Relaxed structures: Hg3Zn

In Hg3Zn, every Hg atom was replaced by Ti, Ag, Cd or Pt. Each began in the structure of Hg3Zn, and the atoms and the lattice relaxed within its symmetry.

Hg3Zn (Pm-3m), unstable to distortion according to a learned potential, relaxed in PW91 (VASP):
{"group": "Pm-3m", "cell": {"a": 4.576}, "sites": [["Hg", "3d", 0, 0, 0.5], ["Zn", "1b", 0.5, 0.5, 0.5]]}

Hg3Zn (Pm-3m), unstable to distortion according to a learned potential, relaxed in TPSS (VASP):
{"group": "Pm-3m", "cell": {"a": 4.417}, "sites": [["Hg", "3d", 0, 0, 0.5], ["Zn", "1b", 0.5, 0.5, 0.5]]}

Ti3Zn (Pm-3m), relaxed in PW91 (VASP):
{"group": "Pm-3m", "cell": {"a": 4.011}, "sites": [["Ti", "3d", 0, 0, 0.5], ["Zn", "1b", 0.5, 0.5, 0.5]]}

Ti3Zn (Pm-3m), relaxed in TPSS (VASP):
{"group": "Pm-3m", "cell": {"a": 3.97}, "sites": [["Ti", "3d", 0, 0, 0.5], ["Zn", "1b", 0.5, 0.5, 0.5]]}

Ti3Zn (Pm-3m), relaxed in PBE (SIESTA):
{"group": "Pm-3m", "cell": {"a": 4.015}, "sites": [["Ti", "3d", 0, 0, 0.5], ["Zn", "1b", 0.5, 0.5, 0.5]]}

Ag3Zn (Pm-3m), relaxed in PW91 (VASP):
{"group": "Pm-3m", "cell": {"a": 4.09}, "sites": [["Ag", "3d", 0, 0, 0.5], ["Zn", "1b", 0.5, 0.5, 0.5]]}

Ag3Zn (Pm-3m), relaxed in TPSS (VASP):
{"group": "Pm-3m", "cell": {"a": 4.024}, "sites": [["Ag", "3d", 0, 0, 0.5], ["Zn", "1b", 0.5, 0.5, 0.5]]}

Cd3Zn (Pm-3m), unstable to distortion according to a learned potential, relaxed in PBEsol (GPAW):
{"group": "Pm-3m", "cell": {"a": 4.249}, "sites": [["Cd", "3d", 0, 0, 0.5], ["Zn", "1b", 0.5, 0.5, 0.5]]}

Cd3Zn (Pm-3m), unstable to distortion according to a learned potential, relaxed in PW91 (VASP):
{"group": "Pm-3m", "cell": {"a": 4.388}, "sites": [["Cd", "3d", 0, 0, 0.5], ["Zn", "1b", 0.5, 0.5, 0.5]]}

Cd3Zn (Pm-3m), unstable to distortion according to a learned potential, relaxed in TPSS (VASP):
{"group": "Pm-3m", "cell": {"a": 4.292}, "sites": [["Cd", "3d", 0, 0, 0.5], ["Zn", "1b", 0.5, 0.5, 0.5]]}

Cd3Zn (Pm-3m), unstable to distortion according to a learned potential, relaxed in PBE (SIESTA):
{"group": "Pm-3m", "cell": {"a": 4.342}, "sites": [["Cd", "3d", 0, 0, 0.5], ["Zn", "1b", 0.5, 0.5, 0.5]]}

Pt3Zn (Pm-3m), relaxed in PW91 (VASP):
{"group": "Pm-3m", "cell": {"a": 3.939}, "sites": [["Pt", "3d", 0, 0, 0.5], ["Zn", "1b", 0.5, 0.5, 0.5]]}

Pt3Zn (Pm-3m), relaxed in TPSS (VASP):
{"group": "Pm-3m", "cell": {"a": 3.896}, "sites": [["Pt", "3d", 0, 0, 0.5], ["Zn", "1b", 0.5, 0.5, 0.5]]}

Ag3Zn (Pm-3m), held on the lattice of Hg3Zn, relaxed in PBEsol (GPAW):
{"group": "Pm-3m", "cell": {"a": 4.373}, "sites": [["Ag", "3d", 0, 0, 0.5], ["Zn", "1b", 0.5, 0.5, 0.5]]}

Ag3Zn (Pm-3m), held on the lattice of Hg3Zn, relaxed in PW91 (VASP):
{"group": "Pm-3m", "cell": {"a": 4.576}, "sites": [["Ag", "3d", 0, 0, 0.5], ["Zn", "1b", 0.5, 0.5, 0.5]]}

Ag3Zn (Pm-3m), held on the lattice of Hg3Zn, relaxed in TPSS (VASP):
{"group": "Pm-3m", "cell": {"a": 4.417}, "sites": [["Ag", "3d", 0, 0, 0.5], ["Zn", "1b", 0.5, 0.5, 0.5]]}
